Relaxed structures: BeCd4Zn3Te8

In BeCd4Zn3Te8, one Zn atom in 6 (site 1 of 3) was replaced by Al, Cu or Ga. All runs used one cell of 32 atoms, in which the atoms and the lattice relaxed.

Al substituting for Zn (site 1 of 3) in BeCd4Zn3Te8 (Pm), 1 in 6, relaxed in LDA:
32
Lattice="0 -8.651 0 7.6206 -4.3255 -0.0089 -0.0175 4.3255 14.2303" pbc="T T T"
Be 1.28 -6.488 0.079
Be 1.279 -2.163 0.083
Te 1.344 -6.488 2.537
Te 1.342 -2.163 2.537
Te 4.955 -8.645 2.73
Te 4.955 -4.331 2.73
Zn 2.489 -8.649 3.477
Zn 2.489 -4.327 3.477
Cd 6.398 -10.814 3.56
Cd 6.403 -6.488 3.584
Te 2.545 -4.304 6.126
Te 2.545 -0.022 6.126
Te 6.335 -6.488 6.339
Te 6.261 -2.163 6.335
Al 1.228 -6.488 6.953
Zn 1.239 -2.163 7.006
Zn 5.011 -8.612 7.105
Zn 5.011 -4.364 7.105
Te 1.33 -6.488 9.586
Te 1.306 -2.163 9.596
Te 5.03 -4.338 9.707
Te 5.03 0.013 9.707
Cd 6.409 -2.163 10.64
Cd 6.427 -6.488 10.683
Cd 2.508 -4.299 10.804
Cd 2.508 -0.027 10.804
Te 6.606 -6.488 13.435
Te 6.612 -2.163 13.404
Te 2.323 -4.327 13.552
Te 2.323 0.001 13.552
Cd 5.055 -4.319 14.207
Cd 5.055 -0.006 14.207

Cu substituting for Zn (site 1 of 3) in BeCd4Zn3Te8 (Pm), 1 in 6, relaxed in LDA:
32
Lattice="0 -8.5605 0 7.4892 -4.2803 -0.0288 -0.0542 4.2803 14.3169" pbc="T T T"
Cd 4.986 -8.566 -0.004
Cd 4.986 -4.275 -0.004
Be 1.247 -6.42 0.088
Be 1.249 -2.14 0.093
Te 1.314 -6.42 2.534
Te 1.315 -2.14 2.538
Te 4.871 -8.567 2.73
Te 4.871 -4.274 2.73
Zn 2.434 -8.563 3.565
Cd 6.288 -6.42 3.643
Zn 2.434 -4.278 3.565
Cd 6.294 -10.701 3.671
Te 2.422 -4.334 6.167
Te 2.422 0.054 6.167
Te 6.212 -6.42 6.385
Te 6.287 -2.14 6.401
Cu 1.267 -6.42 7.025
Zn 1.279 -2.14 7.017
Zn 4.893 -8.592 7.078
Zn 4.893 -4.248 7.078
Te 1.27 -6.42 9.533
Te 1.287 -2.14 9.624
Te 4.888 -4.268 9.705
Te 4.888 -0.012 9.705
Cd 6.275 -6.42 10.671
Cd 6.315 -2.14 10.7
Cd 2.387 -4.321 10.877
Cd 2.387 0.041 10.877
Te 6.442 -6.42 13.436
Te 6.441 -2.14 13.457
Te 2.237 -4.282 13.62
Te 2.237 0.002 13.62

Ga substituting for Zn (site 1 of 3) in BeCd4Zn3Te8 (Pm), 1 in 6, relaxed in LDA:
32
Lattice="0 -8.7101 0 7.5471 -4.3551 -0.0312 -0.0591 4.3551 14.2878" pbc="T T T"
Be 1.257 -6.533 0.097
Be 1.246 -2.178 0.059
Te 1.31 -2.178 2.506
Te 1.352 -6.533 2.56
Te 4.925 -8.72 2.722
Te 4.925 -4.346 2.722
Zn 2.463 -8.745 3.482
Zn 2.463 -4.321 3.482
Cd 6.343 -10.888 3.609
Cd 6.32 -6.533 3.594
Te 2.512 -4.183 6.104
Te 2.512 -0.172 6.104
Te 6.201 -6.533 6.352
Te 6.253 -2.178 6.368
Ga 1.379 -6.533 6.927
Zn 4.955 -8.729 7.112
Zn 4.955 -4.336 7.112
Zn 1.168 -2.178 7.082
Te 1.265 2.178 9.638
Te 4.938 -4.361 9.721
Te 1.269 -2.178 9.657
Te 4.938 0.006 9.721
Cd 6.307 -6.533 10.688
Cd 6.294 -2.178 10.668
Cd 2.422 -4.361 10.846
Cd 2.422 0.006 10.846
Te 6.467 -2.178 13.433
Te 6.478 -6.533 13.454
Te 2.242 -4.353 13.6
Te 2.242 -0.002 13.6
Cd 4.964 -4.356 14.262
Cd 4.964 0 14.262
